Relaxed structures: Ga4As3Sb

One point defect at a time was put into Ga4As3Sb: Ga vacancy (site 3 of 4); As vacancy (site 1 of 3); As vacancy (site 2 of 3). The perfect cell has 32 atoms. Its lattice was held, and the atoms relaxed.

A neutral Ga vacancy (site 3 of 4) in Ga4As3Sb (R3m), 32-atom cell, relaxed in PBE (VASP):
{"group": "R3m", "cell": {"a": 8.303, "c": 40.687}, "sites": [["As", "3a", 0, 0, 0.3095], ["As", "3a", 0, 0, 0.5563], ["As", "3a", 0, 0, 0.8163], ["As", "9b", 0.0012, 0.5006, 0.562], ["As", "9b", 0.0014, 0.5007, 0.3091], ["As", "9b", 0.1771, 0.3542, 0.1511], ["Ga", "3a", 0, 0, 0.2475], ["Ga", "3a", 0, 0, 0.7558], ["Ga", "3a", 0, 0, 0.9954], ["Ga", "9b", 0.0003, 0.5002, 0.7579], ["Ga", "9b", 0.0092, 0.5046, 0.2467], ["Ga", "9b", 0.1667, 0.3334, 0.3291], ["Ga", "9b", 0.1714, 0.3429, 0.8334], ["Sb", "3a", 0, 0, 0.0624], ["Sb", "9b", 0.0017, 0.5009, 0.0624]]}

A neutral As vacancy (site 1 of 3) in Ga4As3Sb (R3m), 32-atom cell, relaxed in PBE (VASP):
{"group": "R3m", "cell": {"a": 8.303, "c": 40.687}, "sites": [["As", "3a", 0, 0, 0.312], ["As", "3a", 0, 0, 0.5613], ["As", "9b", 0, 0.5, 0.3092], ["As", "9b", 0.0023, 0.5011, 0.5598], ["As", "9b", 0.1682, 0.3365, 0.1456], ["Ga", "3a", 0, 0, 0.2478], ["Ga", "3a", 0, 0, 0.5], ["Ga", "3a", 0, 0, 0.7876], ["Ga", "3a", 0, 0, 0.9957], ["Ga", "9b", 0.0003, 0.5001, 0.4974], ["Ga", "9b", 0.1669, 0.3339, 0.5807], ["Ga", "9b", 0.1691, 0.3382, 0.3308], ["Ga", "9b", 0.1732, 0.3464, 0.0844], ["Sb", "3a", 0, 0, 0.0617], ["Sb", "9b", 0.1894, 0.3789, 0.3984]]}

A neutral As vacancy (site 2 of 3) in Ga4As3Sb (R3m), 32-atom cell, relaxed in PBE (VASP):
31
Lattice="-4.1515 7.1907 0 -8.3031 0 0 4.1515 -2.3969 13.5625" pbc="T T T"
Ga -4.095 0.036 0.191
Ga -0.017 0.023 0.192
Ga -6.211 3.608 0.179
Ga -2.067 3.574 0.192
As -6.221 1.209 0.977
As -8.294 4.799 0.977
As -4.138 4.805 0.962
As -2.027 1.23 1.12
Ga -6.085 1.142 3.47
Ga -4.183 4.779 3.454
Ga -8.284 4.951 3.47
Ga -1.864 1.324 3.727
As -4.117 2.408 4.292
As -10.409 5.978 4.292
As -6.203 6.022 4.292
Ga -0.141 2.319 6.143
Ga -4.23 2.433 6.787
Ga -6.238 5.911 6.787
Ga -2.128 5.966 6.801
As -6.404 3.497 7.437
As -4.175 -0.01 7.52
As -0.047 0.033 7.452
As -2.074 3.543 7.452
Ga -0.022 0.014 9.937
Ga -6.282 3.567 9.931
Ga -2.078 3.574 9.937
Ga -4.178 -0.012 9.989
Sb -6.252 1.189 11.049
Sb -2.096 1.19 11.039
Sb -8.327 4.782 11.049
Sb -4.176 4.783 10.968
